Relaxed structures: BaGd2O4

One point defect at a time was put into BaGd2O4: Ba vacancy; Ba interstitial. The perfect cell has 28 atoms. Its lattice was held, and the atoms relaxed.

BaGd2O4 (Fd-3m), spin-polarized, relaxed in PBEsol:
{"group": "Fd-3m", "origin": 2, "cell": {"a": 10.005}, "sites": [["Ba", "8a", 0.125, 0.125, 0.125], ["Gd", "16d", 0, 0, 0.5], ["O", "32e", 0.0197, 0.0197, 0.7303]]}

BaGd2O4 (Fd-3m), spin-polarized, relaxed in r2SCAN:
{"group": "Fd-3m", "origin": 2, "cell": {"a": 10.088}, "sites": [["Ba", "8a", 0.125, 0.125, 0.125], ["Gd", "16d", 0, 0, 0.5], ["O", "32e", 0.0198, 0.0198, 0.7302]]}

A neutral Ba vacancy in BaGd2O4 (Fd-3m), 28-atom cell, spin-polarized, relaxed in PBEsol:
{"group": "P-4m2", "cell": {"a": 7.075, "c": 10.005}, "sites": [["Ba", "1c", 0.5, 0.5, 0.5], ["Ba", "2g", 0, 0.5, 0.7564], ["Gd", "4j", 0, 0.2486, 0.3728], ["Gd", "4k", 0.247, 0.5, 0.124], ["O", "4j", 0, 0.2122, 0.6035], ["O", "4j", 0, 0.3033, 0.1487], ["O", "4k", 0.2108, 0.5, 0.3555], ["O", "4k", 0.295, 0.5, 0.8935]]}

A neutral Ba vacancy in BaGd2O4 (Fd-3m), 28-atom cell, spin-polarized, relaxed in r2SCAN:
{"group": "P-4m2", "cell": {"a": 7.133, "c": 10.088}, "sites": [["Ba", "1c", 0.5, 0.5, 0.5], ["Ba", "2g", 0, 0.5, 0.7567], ["Gd", "4j", 0, 0.2496, 0.3753], ["Gd", "4k", 0.2528, 0.5, 0.1241], ["O", "4j", 0, 0.2115, 0.604], ["O", "4j", 0, 0.3077, 0.1451], ["O", "4k", 0.2105, 0.5, 0.3553], ["O", "4k", 0.2943, 0.5, 0.8935]]}
